Relaxed structures: CuGaO2

Films of CuGaO2 with (100) faces were cut to different thicknesses. Each has the bulk's composition, and bare surfaces. The in-plane lattice was held at the bulk's, and all atoms relaxed.

The (100) surface of CuGaO2 (Pna21), 5.3 Å film, relaxed in PBEsol:
16
Lattice="6.4443 0 0 0 5.4235 0 0 0 16.5735" pbc="T T F"
O 2.483 1.698 6.648
O 3.961 4.41 6.647
Cu 5.262 0.342 7.068
Cu 1.182 3.054 7.068
Ga 3.93 2.657 7.279
Ga 2.515 5.369 7.279
O 5.763 2.208 7.35
O 0.681 4.919 7.35
O 3.903 2.208 9.223
O 2.541 4.919 9.223
Ga 5.737 2.657 9.295
Ga 0.708 5.369 9.295
Cu 4.405 0.342 9.505
Cu 2.04 3.054 9.505
O 0.739 1.698 9.926
O 5.706 4.41 9.926

The (100) surface of CuGaO2 (Pna21), 8.0 Å film, relaxed in PBEsol:
24
Lattice="6.4443 0 0 0 5.4235 0 0 0 19.2424" pbc="T T F"
O 2.487 1.617 6.468
O 3.946 4.538 6.578
O 0.721 4.61 6.616
Cu 1.146 2.849 6.9
Ga 3.767 2.811 7.015
Ga 2.356 5.311 7.091
Cu 5.889 0.366 7.202
O 5.312 2.088 7.652
O 2.415 5.046 9.017
Cu 2.376 3.011 9.253
Ga 5.647 2.797 9.377
O 5.665 4.654 9.402
O 0.779 1.942 9.84
Ga 0.797 0.085 9.865
Cu 4.068 0.299 9.99
O 4.03 2.334 10.225
O 1.132 4.8 11.59
Cu 0.555 3.078 12.041
Ga 2.677 0.1 12.228
Ga 4.088 2.599 12.151
Cu 5.299 0.137 12.343
O 5.723 1.898 12.626
O 2.499 1.826 12.664
O 3.957 4.329 12.775

The (100) surface of CuGaO2 (Pna21), 10.7 Å film, relaxed in PBEsol:
32
Lattice="6.4443 0 0 0 5.4235 0 0 0 21.9113" pbc="T T F"
O 2.455 1.579 6.519
O 3.929 4.545 6.667
O 0.696 4.602 6.654
Cu 1.15 2.856 6.877
Ga 3.742 2.79 7.026
Cu 5.723 0.235 7.225
Ga 2.314 5.289 7.194
O 5.362 2.082 7.505
O 2.396 5.033 9.105
Ga 5.7 2.733 9.234
Cu 2.372 3.021 9.296
O 5.755 4.568 9.39
Cu 4.288 0.298 9.946
O 0.767 1.94 9.941
Ga 0.81 0.071 9.973
O 4.095 2.251 10.123
O 0.872 4.963 11.788
Ga 4.033 2.782 11.938
Cu 1.066 3.01 11.965
O 3.989 4.652 11.97
O 2.533 1.856 12.522
Cu 5.595 0.31 12.616
Ga 2.478 0.021 12.678
O 5.618 2.322 12.806
O 2.14 4.793 14.406
Ga 5.536 2.577 14.717
Cu 2.501 2.946 14.687
Ga 0.52 0.078 14.885
Cu 4.372 0.144 15.035
O 0.707 1.833 15.244
O 3.918 1.89 15.257
O 5.677 4.29 15.392

The (100) surface of CuGaO2 (Pna21), 13.3 Å film, relaxed in PBEsol:
40
Lattice="6.4443 0 0 0 5.4235 0 0 0 24.5801" pbc="T T F"
O 2.426 1.573 6.532
O 3.894 4.54 6.675
O 0.661 4.6 6.654
Cu 1.12 2.855 6.87
Ga 3.719 2.783 7.028
Cu 5.672 0.214 7.234
Ga 2.276 5.283 7.207
O 5.348 2.077 7.487
O 2.363 5.023 9.113
Ga 5.691 2.7 9.226
Cu 2.314 3.012 9.262
O 5.752 4.531 9.413
Cu 4.289 0.273 9.915
Ga 0.791 0.052 10.02
O 0.748 1.925 9.971
O 4.043 2.223 10.063
O 0.863 4.956 11.826
Ga 4 2.72 11.874
O 3.905 4.57 11.956
Cu 1.076 3.022 12.052
Cu 5.368 0.31 12.528
O 2.54 1.858 12.624
Ga 2.444 0.008 12.706
O 5.582 2.244 12.754
O 2.402 4.935 14.517
Ga 5.653 2.764 14.56
O 5.696 4.636 14.609
Cu 2.155 2.984 14.665
O 0.693 1.819 15.167
Cu 4.131 0.3 15.318
Ga 0.754 5.411 15.354
O 4.081 2.312 15.467
O 1.096 4.789 17.093
Cu 0.773 2.926 17.347
Ga 4.168 2.571 17.373
Ga 2.725 0.071 17.552
Cu 5.325 0.143 17.71
O 2.55 1.829 17.905
O 5.784 1.889 17.926
O 4.018 4.285 18.048
